Crystal record: ScTaMo2 (P2/m)

The starting structure is that of TiMo (Cmmm), with Ti replaced by equal parts of Sc and Ta in one ordered arrangement.

How was it computed?
We optimised the atoms and lattice with plane-wave PBE in VASP, keeping the symmetry. For comparison we relaxed it with the machine-learned potential PET-OMAD-S.

Computing times, on virtual CPUs of a shared server
Method | k-points | One run
PBE (VASP) | 13×8×7 | 2.6 min on 1 CPU
revTPSS (VASP) | 13×8×7 | 22 min on 2 CPUs
PET-OMAD-S | n/a | under 1 s on 1 CPU
One run is the wall time to compute the 4-atom cell from scratch, at fixed geometry with those k-points, plus any analysis of its bands, orbitals and charges, which differs between methods.

The density of states is a broadened average over interpolated bands, and can be 20% or more from the value at the Fermi level itself. The Fermi velocity is from interpolated bands, which at times puts it 10 to 20% too low.

Where are the atoms?
The crystal is monoclinic (P2/m). Its primitive cell in extended XYZ format, in Å:
4
Lattice="-2.8378 0 0.0004 0 -4.479 0 0.7948 0 5.5056" pbc="T T T"
Sc 0.397 -2.239 2.753
Mo -1.491 0 4.158
Mo -0.552 0 1.348
Ta -1.419 -2.239 0

What does the calculation predict?
Formation energy (eV/atom): PBE gives 0.098, PET-OMAD-S gives 0.090
Volume per atom (Å³): PBE gives 17.50, PET-OMAD-S gives 16.78
Bulk modulus (GPa): PET-OMAD-S gives 165
Density of states at E_F (states/eV per atom): PBE gives 0.96
Highest phonon at Γ (cm⁻¹): PBE gives 265, PET-OMAD-S gives 264
Mean Fermi velocity (10⁵ m/s): PBE gives 4.1

It has no band gap in PBE.

What is known of its stability?
At 0 K, PBE finds no imaginary vibration at the zone centre. In PBE it is unstable against its elements.